Monoclinic Sr2MnO3 from first principles

The starting structure is that of Ba2MnO3 (Cc), with Ba replaced by Sr.

Method
VASP relaxed the cell in r2SCAN, with PBE PAW potentials (O, Mn_pv, Sr_sv), a 520 eV cutoff, Gaussian smearing of 0.02 eV. That geometry also served for the hybrid HSEsol (VASP). A copy was also relaxed with PBEsol (VASP).

Computing times, on virtual CPUs of a shared Intel Xeon server
Method | k-points | One run
r2SCAN (VASP) | 4×4×2 | not given
r2SCAN (GPAW) | 4×4×2 | 2.2 h on 8 CPUs
PBEsol (VASP) | 4×4×2 | not given
HSEsol (VASP) | 2×2×1 | not given
One run is the wall time to compute the 24-atom cell from scratch, at fixed geometry with those k-points, plus any analysis of its bands, orbitals and charges, which differs between methods.

The formation energy's elemental references include antiferromagnetic fcc Mn. Bulk Sr2MnO3 was computed with parallel spins. At its relaxed geometry under PBEsol, one antiparallel start ends about 325 meV per magnetic atom lower, so the moment, gap and stability given are not the ground state's.

Structure
The crystal is monoclinic, C2/c (No. 15), with a = 5.650 Å, b = 11.092 Å, c = 12.007 Å, β = 93.8°. Its sites are O 8f (0.216, 0.1006, 0.0290), 8f (0.175, 0.3188, 0.3709), 4e (0, 0.6156, 1/4), 4e (0, 0.0129, 3/4); Mn 8f (0.289, 0.0064, 0.6624); Sr 8f (0.271, 0.2914, 0.1500), 8f (0.226, 0.1059, 0.4249).

Stability
At 0 K, the machine-learned potential PET-OMat-S finds no imaginary vibration at the zone centre.

Properties
Property | Method and value
Band gap (eV) | r2SCAN gives 1.17, HSEsol gives 2.27, PBEsol gives 0.25
Formation energy (eV/atom) | r2SCAN gives −2.625, PBEsol gives −2.314
Spin moment per atom (μB) | r2SCAN gives 0.83, HSEsol gives 0.83, PBEsol gives 0.83
Volume per atom (Å³) | r2SCAN gives 15.64, PBEsol gives 15.22

In r2SCAN the valence edge is mainly Mn d and O p. In GPAW, r2SCAN gives a band gap of 1.06 eV.